Relaxed structures from a DFT study of Sn on Zn's site in ZnSe (F-43m)

They can include metastable forms, forms that only their symmetry keeps from distorting, and reference structures, such as a clean host or a free molecule. Many lattices were held, and may come from another functional.

A supercell with the defect (32 Se, 1 Sn and 31 Zn atoms, charge +2), relaxed in r2SCAN:
64
Lattice="0 11.3337 0 -11.3337 0 0 0 0 11.3337" pbc="T T T"
Sn -0.002 -0.001 0.001
Zn -5.668 5.665 0.001
Zn -0.001 5.665 0.001
Zn -5.668 11.332 0.001
Zn -2.905 2.902 0.069
Zn -8.433 8.429 0.068
Se -4.263 1.419 1.416
Se -7.078 4.256 1.424
Se -1.416 4.266 1.416
Se -9.915 7.071 1.416
Se -4.253 7.081 1.424
Se -7.068 9.917 1.416
Se -9.853 1.481 1.478
Se -1.478 9.856 1.478
Zn -5.667 2.843 2.846
Zn -8.491 5.667 2.846
Zn -2.845 5.665 2.846
Zn -5.669 8.488 2.846
Zn -2.905 0.065 2.904
Zn -0.069 2.902 2.905
Zn -11.268 8.43 2.904
Zn -8.432 11.265 2.904
Se -7.078 1.427 4.253
Se -1.416 1.419 4.263
Se -9.907 4.256 4.253
Se -4.25 4.253 4.251
Se -7.08 7.083 4.251
Se -1.424 7.081 4.253
Se -9.915 9.918 4.263
Se -4.253 9.91 4.253
Zn -8.491 2.843 5.669
Zn -2.845 2.842 5.667
Zn -5.668 5.665 5.668
Zn -0.001 5.665 5.668
Zn -8.491 8.488 5.667
Zn -2.846 8.488 5.669
Zn -5.668 11.332 5.668
Zn -0.001 11.332 5.668
Se -9.915 1.419 7.068
Se -4.253 1.427 7.078
Se -7.08 4.253 7.08
Se -1.424 4.256 7.078
Se -9.907 7.08 7.078
Se -4.25 7.083 7.08
Se -7.078 9.91 7.077
Se -1.416 9.918 7.068
Zn -8.432 0.065 8.432
Zn -11.267 2.902 8.431
Zn -0.068 8.429 8.432
Zn -2.905 11.265 8.431
Zn -5.67 2.843 8.491
Zn -8.491 5.664 8.491
Zn -2.845 5.666 8.491
Zn -5.667 8.488 8.491
Se -7.068 1.419 9.915
Se -1.478 1.481 9.852
Se -9.915 4.266 9.915
Se -4.253 4.256 9.907
Se -7.078 7.081 9.907
Se -1.416 7.071 9.915
Se -9.853 9.856 9.853
Se -4.263 9.918 9.915
Zn -8.432 2.902 11.268
Zn -2.905 8.429 11.268

A supercell with the defect (108 Se, 1 Sn and 107 Zn atoms, charge +2), relaxed in r2SCAN:
216
Lattice="0 17.0006 0 -17.0006 0 0 0 0 17.0006" pbc="T T T"
Zn -11.292 0 0
Zn -5.708 0 0
Zn -8.5 2.845 0
Zn -5.679 5.679 0.004
Zn 0 5.708 0
Zn -14.156 8.5 0
Zn -8.5 8.5 0
Zn -2.845 8.5 0
Zn -11.322 11.322 0.004
Zn 0 11.292 0
Zn -8.5 14.156 0
Sn -0.002 16.999 0.002
Zn -2.914 2.914 0.074
Zn -14.087 14.087 0.074
Se -9.908 1.42 1.42
Se -4.274 1.417 1.418
Se -12.743 4.257 1.428
Se -7.086 4.255 1.416
Se -1.417 4.275 1.417
Se -15.581 7.092 1.419
Se -9.915 7.085 1.418
Se -4.255 7.086 1.416
Se -12.746 9.915 1.416
Se -7.086 9.915 1.419
Se -1.42 9.908 1.42
Se -15.583 12.726 1.418
Se -9.915 12.746 1.416
Se -4.258 12.742 1.429
Se -12.726 15.583 1.417
Se -7.092 15.581 1.42
Se -15.52 1.481 1.477
Se -1.482 15.518 1.482
Zn -8.5 0 2.845
Zn -11.313 2.836 2.836
Zn -14.164 5.687 2.836
Zn -8.501 5.674 2.838
Zn -11.327 8.5 2.838
Zn -5.674 8.5 2.838
Zn 0 8.5 2.845
Zn -8.5 11.327 2.838
Zn -2.837 11.312 2.837
Zn -5.688 14.163 2.837
Zn -2.915 0.073 2.915
Zn -5.692 2.852 2.853
Zn -0.074 2.913 2.913
Zn -2.852 5.692 2.853
Zn -14.148 11.308 2.853
Zn -16.927 14.085 2.915
Zn -11.309 14.148 2.853
Zn -14.087 16.927 2.913
Se -12.743 1.428 4.257
Se -7.086 1.416 4.255
Se -1.417 1.417 4.274
Se -15.572 4.258 4.257
Se -9.915 4.253 4.252
Se -4.252 4.252 4.252
Se -12.748 7.086 4.252
Se -7.085 7.084 4.252
Se -1.416 7.086 4.255
Se -15.585 9.914 4.255
Se -9.916 9.916 4.252
Se -4.253 9.914 4.253
Se -12.748 12.748 4.252
Se -7.086 12.748 4.253
Se -1.429 12.742 4.258
Se -15.583 15.583 4.274
Se -9.915 15.585 4.255
Se -4.258 15.571 4.258
Zn -5.68 0.003 5.68
Zn 0 0 5.708
Zn -14.164 2.836 5.687
Zn -8.501 2.838 5.674
Zn -2.852 2.852 5.692
Zn -11.331 5.67 5.67
Zn -5.673 5.673 5.673
Zn -0.003 5.679 5.679
Zn -14.163 8.5 5.674
Zn -8.501 8.5 5.671
Zn -2.838 8.5 5.674
Zn -16.997 11.321 5.679
Zn -11.328 11.328 5.673
Zn -5.671 11.33 5.671
Zn -14.148 14.148 5.692
Zn -8.5 14.163 5.674
Zn -2.837 14.164 5.688
Zn -11.322 16.997 5.679
Se -15.581 1.42 7.092
Se -9.915 1.419 7.085
Se -4.255 1.416 7.086
Se -12.748 4.252 7.085
Se -7.084 4.252 7.084
Se -1.416 4.255 7.086
Se -15.582 7.086 7.085
Se -9.917 7.084 7.084
Se -4.252 7.084 7.084
Se -12.749 9.916 7.084
Se -7.084 9.917 7.084
Se -1.419 9.915 7.086
Se -15.585 12.746 7.086
Se -9.917 12.749 7.084
Se -4.253 12.748 7.086
Se -12.746 15.585 7.086
Se -7.086 15.582 7.085
Se -1.42 15.581 7.092
Zn -14.156 0 8.5
Zn -8.5 0 8.5
Zn -2.845 0 8.501
Zn -11.327 2.838 8.499
Zn -5.674 2.838 8.501
Zn 0 2.845 8.5
Zn -14.163 5.674 8.5
Zn -8.5 5.671 8.5
Zn -2.838 5.674 8.501
Zn -11.33 8.5 8.5
Zn -5.671 8.5 8.501
Zn 0 8.5 8.5
Zn -14.163 11.327 8.501
Zn -8.501 11.33 8.501
Zn -2.838 11.327 8.5
Zn -11.327 14.163 8.501
Zn -5.674 14.163 8.5
Zn 0 14.156 8.501
Se -12.745 1.416 9.914
Se -7.085 1.419 9.915
Se -1.42 1.42 9.908
Se -15.584 4.256 9.914
Se -9.916 4.252 9.916
Se -4.252 4.252 9.915
Se -12.748 7.085 9.916
Se -7.084 7.084 9.917
Se -1.419 7.085 9.915
Se -15.582 9.916 9.915
Se -9.917 9.917 9.917
Se -4.252 9.916 9.916
Se -12.748 12.749 9.915
Se -7.084 12.749 9.916
Se -1.416 12.746 9.914
Se -15.581 15.581 9.908
Se -9.915 15.582 9.915
Se -4.255 15.585 9.915
Zn -11.322 0.004 11.322
Zn 0 0 11.293
Zn -8.499 2.838 11.326
Zn -2.837 2.836 11.314
Zn -14.147 2.853 11.308
Zn -16.997 5.679 11.322
Zn -11.327 5.674 11.327
Zn -5.67 5.67 11.33
Zn -14.163 8.501 11.326
Zn -8.5 8.5 11.329
Zn -2.838 8.5 11.327
Zn -11.331 11.331 11.33
Zn -5.673 11.328 11.328
Zn -0.003 11.321 11.322
Zn -2.853 14.148 11.309
Zn -14.164 14.164 11.314
Zn -8.501 14.163 11.327
Zn -5.679 16.997 11.322
Se -15.582 1.419 12.725
Se -9.914 1.416 12.745
Se -4.257 1.428 12.743
Se -12.747 4.253 12.748
Se -7.085 4.253 12.748
Se -1.428 4.258 12.743
Se -15.584 7.087 12.745
Se -9.916 7.085 12.748
Se -4.252 7.086 12.748
Se -12.748 9.915 12.748
Se -7.084 9.916 12.749
Se -1.416 9.914 12.745
Se -15.572 12.743 12.743
Se -9.915 12.748 12.748
Se -4.252 12.748 12.748
Se -12.743 15.573 12.743
Se -7.086 15.585 12.745
Se -1.417 15.583 12.726
Zn -14.086 0.075 14.087
Zn -16.925 2.914 14.086
Zn -11.307 2.853 14.147
Zn -14.147 5.693 14.147
Zn -2.852 11.308 14.148
Zn -5.692 14.148 14.148
Zn -0.074 14.087 14.087
Zn -2.914 16.927 14.087
Zn -8.5 0 14.156
Zn -5.687 2.837 14.164
Zn -8.5 5.674 14.163
Zn -2.837 5.687 14.164
Zn -11.327 8.501 14.163
Zn -5.674 8.5 14.163
Zn 0 8.5 14.156
Zn -14.164 11.313 14.164
Zn -8.501 11.327 14.163
Zn -11.313 14.164 14.165
Se -1.478 1.481 15.52
Se -15.52 15.523 15.52
Se -12.724 1.419 15.582
Se -7.092 1.42 15.581
Se -15.582 4.276 15.582
Se -9.914 4.256 15.584
Se -4.257 4.258 15.572
Se -12.745 7.087 15.584
Se -7.085 7.086 15.582
Se -1.42 7.092 15.581
Se -15.581 9.908 15.581
Se -9.915 9.916 15.582
Se -4.255 9.915 15.584
Se -12.743 12.744 15.572
Se -7.086 12.746 15.584
Se -1.417 12.726 15.583
Se -9.908 15.581 15.581
Se -4.274 15.583 15.583
Zn -14.086 2.914 16.925
Zn -2.915 14.085 16.927
Zn -11.322 5.679 16.997
Zn -5.68 11.321 16.997

A supercell with the defect (32 Se, 1 Sn and 31 Zn atoms, charge +2), relaxed in HSE06 with r2SCAN's correction to the forces for the k-mesh:
64
Lattice="0 11.401 0 -11.401 0 0 0 0 11.401" pbc="T T T"
Sn 0 0.001 -0.001
Zn -5.702 5.699 0.001
Zn -0.002 5.699 0.001
Zn -5.702 11.399 0.001
Zn -2.922 2.919 0.073
Zn -8.483 8.48 0.072
Se -4.29 1.427 1.425
Se -7.122 4.279 1.431
Se -1.425 4.292 1.426
Se -9.974 7.112 1.425
Se -4.276 7.125 1.43
Se -7.109 9.976 1.425
Se -9.925 1.476 1.475
Se -1.472 9.93 1.471
Zn -2.92 0.07 2.92
Zn -5.702 2.861 2.863
Zn -0.072 2.919 2.922
Zn -8.54 5.7 2.863
Zn -2.863 5.701 2.863
Zn -11.332 8.481 2.919
Zn -5.7 8.538 2.863
Zn -8.483 11.329 2.921
Se -7.122 1.434 4.277
Se -1.425 1.427 4.29
Se -9.968 4.28 4.277
Se -4.276 4.279 4.276
Se -7.122 7.125 4.276
Se -1.43 7.125 4.276
Se -9.974 9.976 4.289
Se -4.276 9.971 4.276
Zn -8.542 2.86 5.701
Zn -2.863 2.861 5.702
Zn -5.703 5.698 5.703
Zn -0.002 5.699 5.702
Zn -8.54 8.538 5.701
Zn -2.863 8.538 5.7
Zn -5.702 11.399 5.701
Zn -0.002 11.399 5.702
Se -9.974 1.426 7.11
Se -4.277 1.433 7.121
Se -7.124 4.277 7.124
Se -1.431 4.279 7.122
Se -9.968 7.124 7.121
Se -4.276 7.125 7.122
Se -7.122 9.97 7.122
Se -1.426 9.976 7.109
Zn -8.482 0.069 8.482
Zn -11.331 2.919 8.482
Zn -5.701 2.86 8.541
Zn -8.541 5.7 8.541
Zn -2.863 5.699 8.54
Zn -5.702 8.538 8.54
Zn -0.072 8.48 8.483
Zn -2.922 11.329 8.483
Se -1.475 1.476 9.925
Se -9.925 9.926 9.925
Se -7.11 1.426 9.974
Se -9.974 4.291 9.974
Se -4.277 4.279 9.968
Se -7.122 7.124 9.967
Se -1.425 7.112 9.973
Se -4.29 9.976 9.973
Zn -8.482 2.919 11.332
Zn -2.92 8.481 11.332

A supercell with the defect (32 Se, 1 Sn and 31 Zn atoms, charge +2), relaxed in PBEsol with r2SCAN's correction to the forces for the k-mesh:
64
Lattice="0 11.2805 0 -11.2805 0 0 0 0 11.2805" pbc="T T T"
Zn -5.642 5.638 0
Zn -0.002 5.638 0.002
Zn -5.643 11.278 0.002
Sn -0.005 11.277 0.004
Zn -2.887 2.883 0.066
Zn -8.397 8.394 0.065
Se -4.245 1.411 1.409
Se -7.044 4.236 1.418
Se -1.41 4.247 1.41
Se -9.869 7.036 1.409
Se -4.236 7.045 1.419
Se -7.035 9.871 1.41
Se -9.796 1.486 1.478
Se -1.486 9.796 1.485
Zn -5.64 2.83 2.831
Zn -8.451 5.641 2.832
Zn -2.833 5.637 2.832
Zn -5.644 8.448 2.832
Zn -2.89 0.062 2.889
Zn -0.065 2.884 2.887
Zn -11.218 8.392 2.889
Zn -8.398 11.216 2.886
Se -7.043 1.421 4.233
Se -1.409 1.411 4.244
Se -9.86 4.237 4.233
Se -4.231 4.233 4.231
Se -7.047 7.049 4.231
Se -1.419 7.045 4.236
Se -9.869 9.871 4.244
Se -4.236 9.861 4.236
Zn -5.643 0 5.642
Zn -8.45 2.83 5.641
Zn -2.832 2.83 5.639
Zn -5.642 5.638 5.642
Zn 0 5.638 5.642
Zn -8.451 8.449 5.639
Zn -2.833 8.448 5.644
Zn -0.002 11.278 5.642
Se -9.867 1.413 7.031
Se -4.233 1.421 7.043
Se -7.047 4.234 7.047
Se -1.418 4.236 7.044
Se -9.86 7.048 7.043
Se -4.231 7.049 7.047
Se -7.044 9.862 7.044
Se -1.41 9.871 7.034
Zn -8.395 0.065 8.395
Zn -11.213 2.885 8.395
Zn -8.45 5.64 8.45
Zn -0.065 8.394 8.397
Zn -2.887 11.216 8.397
Zn -5.641 2.83 8.45
Zn -2.832 5.641 8.451
Zn -5.64 8.449 8.451
Se -1.479 1.486 9.795
Se -9.796 9.802 9.795
Se -7.031 1.413 9.867
Se -9.867 4.25 9.867
Se -4.233 4.237 9.86
Se -7.043 7.048 9.859
Se -1.409 7.036 9.869
Se -4.244 9.871 9.869
Zn -8.395 2.885 11.214
Zn -2.889 8.391 11.218
